Relaxed structures: GeSi2N4

Shear strain was applied to GeSi2N4 between [010] and [001]. The strain is the decrease of the right angle between them, in hundredths of a radian. Indices refer to the conventional cell of the ordered crystal (Imma). On the cubic axes of the simpler crystal in which Si and Ge aren't told apart, [001] is of the type <100> and [010] is of the type <110>. Only the atoms relaxed in the strained cells.

GeSi2N4 (Imma), relaxed in PBEsol (VASP):
{"group": "Imma", "cell": {"a": 5.584, "b": 5.604, "c": 7.915}, "sites": [["Ge", "4a", 0, 0, 0], ["N", "8h", 0, 0.0163, 0.2497], ["N", "8i", 0.2443, 0.25, 0.0115], ["Si", "4c", 0.25, 0.25, 0.25], ["Si", "4e", 0, 0.25, 0.6224]]}

GeSi2N4 (Imma), relaxed in WC (GPAW):
{"group": "Imma", "cell": {"a": 5.598, "b": 5.617, "c": 7.932}, "sites": [["Ge", "4a", 0, 0, 0], ["N", "8h", 0, 0.0164, 0.2497], ["N", "8i", 0.2445, 0.25, 0.0116], ["Si", "4c", 0.25, 0.25, 0.25], ["Si", "4e", 0, 0.25, 0.6225]]}

GeSi2N4 (Imma), +1.12% shear strain between [010] and [001], relaxed in PBEsol (VASP):
{"group": "C2/m", "cell": {"a": 9.647, "b": 5.584, "c": 5.604, "beta": 124.87}, "sites": [["Ge", "2a", 0, 0, 0], ["Ge", "2c", 0, 0, 0.5], ["N", "4i", 0.2495, 0, 0.7334], ["N", "4i", 0.2498, 0, 0.2662], ["N", "8j", 0.0115, 0.2443, 0.2614], ["Si", "4f", 0.25, 0.25, 0.5], ["Si", "4i", 0.1224, 0.5, 0.8728]]}

GeSi2N4 (Imma), +2.25% shear strain between [010] and [001], relaxed in PBEsol (VASP):
{"group": "C2/m", "cell": {"a": 9.595, "b": 5.584, "c": 5.605, "beta": 124.44}, "sites": [["Ge", "2a", 0, 0, 0], ["Ge", "2c", 0, 0, 0.5], ["N", "4i", 0.2494, 0, 0.7333], ["N", "4i", 0.2499, 0, 0.2665], ["N", "8j", 0.0115, 0.2443, 0.2612], ["Si", "4f", 0.25, 0.25, 0.5], ["Si", "4i", 0.1223, 0.5, 0.8733]]}

GeSi2N4 (Imma), +3.38% shear strain between [010] and [001], relaxed in PBEsol (VASP):
{"group": "C2/m", "cell": {"a": 9.544, "b": 5.584, "c": 5.605, "beta": 124.01}, "sites": [["Ge", "2a", 0, 0, 0], ["Ge", "2c", 0, 0, 0.5], ["N", "4i", 0.2493, 0, 0.7333], ["N", "4i", 0.25, 0, 0.2668], ["N", "8j", 0.0114, 0.2443, 0.261], ["Si", "4f", 0.25, 0.25, 0.5], ["Si", "4i", 0.1223, 0.5, 0.8737]]}

GeSi2N4 (Imma), +3.38% shear strain between [010] and [001], relaxed in WC (GPAW):
{"group": "C2/m", "cell": {"a": 9.565, "b": 5.598, "c": 5.618, "beta": 124.01}, "sites": [["Ge", "2a", 0, 0, 0], ["Ge", "2c", 0, 0, 0.5], ["N", "4i", 0.2493, 0, 0.7331], ["N", "4i", 0.25, 0, 0.2669], ["N", "8j", 0.0115, 0.2445, 0.2611], ["Si", "4f", 0.25, 0.25, 0.5], ["Si", "4i", 0.1224, 0.5, 0.8738]]}
